Relaxed structures: VIr3

In VIr3, one V atom in 8 was replaced by Cu, Sn or Sb. All runs used one cell of 32 atoms, in which the atoms and the lattice relaxed.

VIr3 (Pm-3m), relaxed in r2SCAN+D3(BJ)+SOC:
{"group": "Pm-3m", "cell": {"a": 3.795}, "sites": [["Ir", "3c", 0, 0.5, 0.5], ["V", "1a", 0, 0, 0]]}

Cu substituting for V in VIr3 (Pm-3m), 1 in 8, relaxed in r2SCAN:
{"group": "Pm-3m", "cell": {"a": 7.616}, "sites": [["Cu", "1a", 0, 0, 0], ["Ir", "12i", 0, 0.2523, 0.2523], ["Ir", "12j", 0.2507, 0.2507, 0.5], ["V", "1b", 0.5, 0.5, 0.5], ["V", "3c", 0, 0.5, 0.5], ["V", "3d", 0, 0, 0.5]]}

Cu substituting for V in VIr3 (Pm-3m), 1 in 8, relaxed in PBEsol:
{"group": "Pm-3m", "cell": {"a": 7.585}, "sites": [["Cu", "1a", 0, 0, 0], ["Ir", "12i", 0, 0.2521, 0.2521], ["Ir", "12j", 0.2507, 0.2507, 0.5], ["V", "1b", 0.5, 0.5, 0.5], ["V", "3c", 0, 0.5, 0.5], ["V", "3d", 0, 0, 0.5]]}

Sn substituting for V in VIr3 (Pm-3m), 1 in 8, relaxed in r2SCAN:
{"group": "Pm-3m", "cell": {"a": 7.655}, "sites": [["Ir", "12i", 0, 0.2567, 0.2567], ["Ir", "12j", 0.251, 0.251, 0.5], ["Sn", "1a", 0, 0, 0], ["V", "1b", 0.5, 0.5, 0.5], ["V", "3c", 0, 0.5, 0.5], ["V", "3d", 0, 0, 0.5]]}

Sn substituting for V in VIr3 (Pm-3m), 1 in 8, relaxed in PBEsol:
{"group": "Pm-3m", "cell": {"a": 7.624}, "sites": [["Ir", "12i", 0, 0.2567, 0.2567], ["Ir", "12j", 0.251, 0.251, 0.5], ["Sn", "1a", 0, 0, 0], ["V", "1b", 0.5, 0.5, 0.5], ["V", "3c", 0, 0.5, 0.5], ["V", "3d", 0, 0, 0.5]]}

Sb substituting for V in VIr3 (Pm-3m), 1 in 8, relaxed in r2SCAN:
{"group": "Pm-3m", "cell": {"a": 7.657}, "sites": [["Ir", "12i", 0, 0.2567, 0.2567], ["Ir", "12j", 0.251, 0.251, 0.5], ["Sb", "1a", 0, 0, 0], ["V", "1b", 0.5, 0.5, 0.5], ["V", "3c", 0, 0.5, 0.5], ["V", "3d", 0, 0, 0.5]]}

Sb substituting for V in VIr3 (Pm-3m), 1 in 8, relaxed in PBEsol:
{"group": "Pm-3m", "cell": {"a": 7.626}, "sites": [["Ir", "12i", 0, 0.2568, 0.2568], ["Ir", "12j", 0.2511, 0.2511, 0.5], ["Sb", "1a", 0, 0, 0], ["V", "1b", 0.5, 0.5, 0.5], ["V", "3c", 0, 0.5, 0.5], ["V", "3d", 0, 0, 0.5]]}

Sb substituting for V in VIr3 (Pm-3m), 1 in 8, relaxed in r2SCAN+D3(BJ)+SOC:
{"group": "Pm-3m", "cell": {"a": 7.627}, "sites": [["Ir", "12i", 0, 0.2565, 0.2565], ["Ir", "12j", 0.2509, 0.2509, 0.5], ["Sb", "1a", 0, 0, 0], ["V", "1b", 0.5, 0.5, 0.5], ["V", "3c", 0, 0.5, 0.5], ["V", "3d", 0, 0, 0.5]]}
